Relaxed structures: Pb3Cd2Se5

In Pb3Cd2Se5, every Cd atom was replaced by Mg or Hg. Each began in the structure of Pb3Cd2Se5, and the atoms and the lattice relaxed within its symmetry.

Pb3Cd2Se5 (R-3m), unstable to distortion according to a learned potential, relaxed in r2SCAN (VASP):
{"group": "R-3m", "cell": {"a": 4.222, "c": 51.941}, "sites": [["Cd", "6c", 0, 0, 0.303], ["Pb", "3b", 0, 0, 0.5], ["Pb", "6c", 0, 0, 0.0956], ["Se", "3a", 0, 0, 0], ["Se", "6c", 0, 0, 0.2022], ["Se", "6c", 0, 0, 0.3931]]}

Pb3Mg2Se5 (R-3m), relaxed in PBEsol (VASP):
{"group": "R-3m", "cell": {"a": 4.118, "c": 51.363}, "sites": [["Mg", "6c", 0, 0, 0.3038], ["Pb", "3b", 0, 0, 0.5], ["Pb", "6c", 0, 0, 0.0946], ["Se", "3a", 0, 0, 0], ["Se", "6c", 0, 0, 0.2028], ["Se", "6c", 0, 0, 0.3908]]}

Pb3Hg2Se5 (R-3m), unstable to distortion according to a learned potential, relaxed in PBEsol (VASP):
{"group": "R-3m", "cell": {"a": 4.204, "c": 51.032}, "sites": [["Hg", "6c", 0, 0, 0.3031], ["Pb", "3b", 0, 0, 0.5], ["Pb", "6c", 0, 0, 0.0955], ["Se", "3a", 0, 0, 0], ["Se", "6c", 0, 0, 0.2021], ["Se", "6c", 0, 0, 0.3941]]}

Pb3Mg2Se5 (R-3m), held on the lattice of Pb3Cd2Se5, relaxed in r2SCAN (VASP):
{"group": "R-3m", "cell": {"a": 4.222, "c": 51.948}, "sites": [["Mg", "6c", 0, 0, 0.3038], ["Pb", "3b", 0, 0, 0.5], ["Pb", "6c", 0, 0, 0.0946], ["Se", "3a", 0, 0, 0], ["Se", "6c", 0, 0, 0.2027], ["Se", "6c", 0, 0, 0.3908]]}

Pb3Mg2Se5 (R-3m), held on the lattice of Pb3Cd2Se5, relaxed in PBEsol (VASP):
{"group": "R-3m", "cell": {"a": 4.179, "c": 51.238}, "sites": [["Mg", "6c", 0, 0, 0.3037], ["Pb", "3b", 0, 0, 0.5], ["Pb", "6c", 0, 0, 0.0947], ["Se", "3a", 0, 0, 0], ["Se", "6c", 0, 0, 0.2027], ["Se", "6c", 0, 0, 0.391]]}
